Relaxed structures: In2GaAlSb4

One point defect at a time was put into In2GaAlSb4: Al vacancy; Ga vacancy; In-on-Ga antisite. The perfect cell has 32 atoms. Its lattice was held, and the atoms relaxed.

A neutral Al vacancy in In2GaAlSb4 (R3m), 32-atom cell, relaxed in PBEsol (VASP):
{"group": "R3m", "cell": {"a": 8.959, "c": 43.86}, "sites": [["Al", "9b", 0.17, 0.34, 0.0832], ["Ga", "3a", 0, 0, 0.2489], ["Ga", "9b", 0.0004, 0.5002, 0.2503], ["In", "3a", 0, 0, 0.0018], ["In", "3a", 0, 0, 0.4995], ["In", "9b", 0.0289, 0.5145, 0.4981], ["In", "9b", 0.1672, 0.3344, 0.3369], ["Sb", "3a", 0, 0, 0.0663], ["Sb", "3a", 0, 0, 0.3108], ["Sb", "3a", 0, 0, 0.5644], ["Sb", "3a", 0, 0, 0.7911], ["Sb", "9b", 0.0013, 0.5006, 0.3111], ["Sb", "9b", 0.0046, 0.5023, 0.5635], ["Sb", "9b", 0.0053, 0.5027, 0.811], ["Sb", "9b", 0.1761, 0.3521, 0.4017]]}

A neutral Ga vacancy in In2GaAlSb4 (R3m), 32-atom cell, relaxed in PBEsol (VASP):
{"group": "R3m", "cell": {"a": 8.959, "c": 43.86}, "sites": [["Al", "3a", 0, 0, 0.2486], ["Al", "9b", 0.0004, 0.5002, 0.2503], ["Ga", "9b", 0.1707, 0.3414, 0.0833], ["In", "3a", 0, 0, 0.0024], ["In", "3a", 0, 0, 0.4993], ["In", "9b", 0.0278, 0.5139, 0.4978], ["In", "9b", 0.1669, 0.3337, 0.337], ["Sb", "3a", 0, 0, 0.0667], ["Sb", "3a", 0, 0, 0.3109], ["Sb", "3a", 0, 0, 0.5643], ["Sb", "3a", 0, 0, 0.7918], ["Sb", "9b", 0.0009, 0.5005, 0.3115], ["Sb", "9b", 0.0042, 0.5021, 0.5633], ["Sb", "9b", 0.005, 0.5025, 0.8105], ["Sb", "9b", 0.1751, 0.3503, 0.4018]]}

A neutral In-on-Ga antisite in In2GaAlSb4 (R3m), 32-atom cell, relaxed in PBEsol (VASP):
{"group": "R3m", "cell": {"a": 8.959, "c": 43.86}, "sites": [["Al", "3a", 0, 0, 0.2496], ["Al", "9b", 0.0002, 0.5001, 0.2498], ["Ga", "9b", 0.0002, 0.5001, 0.7498], ["In", "3a", 0, 0, 0.0005], ["In", "3a", 0, 0, 0.5001], ["In", "3a", 0, 0, 0.7498], ["In", "9b", 0.0018, 0.5009, 0.9999], ["In", "9b", 0.1682, 0.3365, 0.834], ["Sb", "3a", 0, 0, 0.0646], ["Sb", "3a", 0, 0, 0.3097], ["Sb", "3a", 0, 0, 0.5644], ["Sb", "3a", 0, 0, 0.8132], ["Sb", "9b", 0.0121, 0.506, 0.0638], ["Sb", "9b", 0.1667, 0.3334, 0.6438], ["Sb", "9b", 0.1667, 0.3335, 0.1434], ["Sb", "9b", 0.167, 0.334, 0.8981]]}
